Relaxed structures: MgIrZn

In MgIrZn, every Ir atom was replaced by Ni, Ru or Au. Each began in the structure of MgIrZn, and the atoms and the lattice relaxed within its symmetry.

MgIrZn (Imma), relaxed in optB86b-vdW (VASP):
{"group": "Imma", "cell": {"a": 4.921, "b": 5.55, "c": 6.946}, "sites": [["Ir", "4a", 0, 0, 0], ["Mg", "4e", 0, 0.25, 0.363], ["Zn", "4d", 0.25, 0.25, 0.75]]}

MgNiZn (Imma), relaxed in r2SCAN (our DFT code):
{"group": "Imma", "cell": {"a": 4.92, "b": 5.084, "c": 6.786}, "sites": [["Mg", "4e", 0, 0.25, 0.366], ["Ni", "4a", 0, 0, 0], ["Zn", "4d", 0.25, 0.25, 0.75]]}

MgNiZn (Imma), relaxed in optB86b-vdW (VASP):
{"group": "Imma", "cell": {"a": 4.943, "b": 5.102, "c": 6.807}, "sites": [["Mg", "4e", 0, 0.25, 0.366], ["Ni", "4a", 0, 0, 0], ["Zn", "4d", 0.25, 0.25, 0.75]]}

MgRuZn (Imma), relaxed in PBEsol (our DFT code):
{"group": "Imma", "cell": {"a": 5.029, "b": 5.033, "c": 7.35}, "sites": [["Mg", "4e", 0, 0.25, 0.1169], ["Ru", "4d", 0.25, 0.25, 0.75], ["Zn", "4b", 0, 0, 0.5]]}

MgRuZn (Imma), relaxed in optB86b-vdW (VASP):
{"group": "Imma", "cell": {"a": 5.048, "b": 5.054, "c": 7.406}, "sites": [["Mg", "4e", 0, 0.25, 0.1168], ["Ru", "4d", 0.25, 0.25, 0.75], ["Zn", "4b", 0, 0, 0.5]]}

MgAuZn (Imma), relaxed in PBEsol (our DFT code):
{"group": "Imma", "cell": {"a": 5.083, "b": 5.463, "c": 7.351}, "sites": [["Au", "4a", 0, 0, 0], ["Mg", "4e", 0, 0.25, 0.3748], ["Zn", "4d", 0.25, 0.25, 0.75]]}

MgAuZn (Imma), relaxed in optB86b-vdW (VASP):
{"group": "Imma", "cell": {"a": 5.105, "b": 5.509, "c": 7.408}, "sites": [["Au", "4a", 0, 0, 0], ["Mg", "4e", 0, 0.25, 0.3752], ["Zn", "4d", 0.25, 0.25, 0.75]]}

MgNiZn (Imma), held on the lattice of MgIrZn, relaxed in r2SCAN (our DFT code):
{"group": "Imma", "cell": {"a": 4.907, "b": 5.53, "c": 6.916}, "sites": [["Mg", "4e", 0, 0.25, 0.3675], ["Ni", "4a", 0, 0, 0], ["Zn", "4d", 0.25, 0.25, 0.75]]}

MgNiZn (Imma), held on the lattice of MgIrZn, relaxed in PBEsol (our DFT code):
{"group": "Imma", "cell": {"a": 4.907, "b": 5.482, "c": 6.924}, "sites": [["Mg", "4e", 0, 0.25, 0.3674], ["Ni", "4a", 0, 0, 0], ["Zn", "4d", 0.25, 0.25, 0.75]]}

MgNiZn (Imma), held on the lattice of MgIrZn, relaxed in optB86b-vdW (VASP):
{"group": "Imma", "cell": {"a": 4.921, "b": 5.55, "c": 6.946}, "sites": [["Mg", "4e", 0, 0.25, 0.3675], ["Ni", "4a", 0, 0, 0], ["Zn", "4d", 0.25, 0.25, 0.75]]}
